Crystal record: TiFePb (P63/mmc)

TiFePb was modelled from MnFeGe (P63/mmc) by replacing Mn by Ti, then replacing Ge by Pb.

How was it computed?
VASP relaxed the cell in PBEsol, with PBE PAW potentials (Ti_sv, Fe, Pb_d), a 500 eV cutoff, Gaussian smearing of 0.1 eV. That geometry also served for r2SCAN (GPAW). A copy was also relaxed with the machine-learned potential PET-OMat-S.

Computing times, on virtual CPUs of a shared Intel Xeon server
Method | k-points | One run
PBEsol (VASP) | 10×10×7 | not given
r2SCAN (GPAW) | 10×10×7 | 4 min on 8 CPUs
SCAN+rVV10 (VASP) | 10×10×7 | not given
PET-OMat-S | n/a | under 1 s on 1 CPU
One run is the wall time to compute the 6-atom cell from scratch, at fixed geometry with those k-points, plus any analysis of its bands, orbitals and charges, which differs between methods.

A machine-learned potential finds that this structure, once disturbed, distorts and gains at least 62 meV per atom. The density of states is a broadened average over interpolated bands, and can be 20% or more from the value at the Fermi level itself. Bulk TiFePb was computed with parallel spins. At its relaxed geometry under PBEsol, the lower of two antiparallel starts ends about 35 meV per magnetic atom lower, so the moment, gap and stability given are not the ground state's.

What does the calculation predict?
Property | Method and value
Formation energy (eV/atom) | PBEsol gives 0.115, PET-OMat-S gives 0.190
Spin moment per atom (μB) | PBEsol gives 0.34, r2SCAN gives 0.56
Volume per atom (Å³) | PBEsol gives 16.14, PET-OMat-S gives 17.17
Density of states at E_F (states/eV per atom) | PBEsol gives 1.25, r2SCAN gives 1.00

It has no band gap in PBEsol, and the states at the Fermi level are mainly Fe d and Ti d. With 13×13×9 k-points in place of 10×10×7, PBEsol gives a spin moment per atom of 0.29 μB.

What is known of its stability?
At 0 K, PET-OMat-S finds it unstable, with imaginary vibration at the zone centre (down to 61i cm⁻¹). In PBEsol it is unstable against its elements.

Where are the atoms?
The crystal is hexagonal (P63/mmc). Its primitive cell in fractional coordinates:
a, b, c = 4.498, 4.498, 5.527 Å; α, β, γ = 90°, 90°, 120°
Ti 0 0 0
Ti 0 0 0.5
Fe 0.3333 0.6667 0.25
Fe 0.6667 0.3333 0.75
Pb 0.3333 0.6667 0.75
Pb 0.6667 0.3333 0.25